Relaxed structures: NaCuO

Biaxial strain was applied to NaCuO in the (001) plane. Positive strain is tensile. The atoms and the rest of the lattice relaxed, so that the only stress is the imposed one.

NaCuO (I4/mmm), -1% biaxial strain in the (001) plane, relaxed in PBEsol (VASP):
{"group": "I4/mmm", "cell": {"a": 8.661, "c": 4.716}, "sites": [["Cu", "8h", 0.1495, 0.1495, 0.5], ["Na", "8i", 0, 0.3237, 0], ["O", "8j", 0, 0.2969, 0.5]]}

NaCuO (I4/mmm), +1% biaxial strain in the (001) plane, relaxed in PBEsol (VASP):
{"group": "I4/mmm", "cell": {"a": 8.836, "c": 4.666}, "sites": [["Cu", "8h", 0.1474, 0.1474, 0.5], ["Na", "8i", 0, 0.3258, 0], ["O", "8j", 0, 0.2928, 0.5]]}

NaCuO (I4/mmm), +2% biaxial strain in the (001) plane, relaxed in PBEsol (VASP):
{"group": "I4/mmm", "cell": {"a": 8.924, "c": 4.641}, "sites": [["Cu", "8h", 0.1464, 0.1464, 0.5], ["Na", "8i", 0, 0.3263, 0], ["O", "8j", 0, 0.2907, 0.5]]}

NaCuO (I4/mmm), +2% biaxial strain in the (001) plane, other dimensions held, relaxed in PBEsol (VASP):
{"group": "I4/mmm", "cell": {"a": 8.924, "c": 4.688}, "sites": [["Cu", "8h", 0.1463, 0.1463, 0.5], ["Na", "8i", 0, 0.3261, 0], ["O", "8j", 0, 0.2907, 0.5]]}
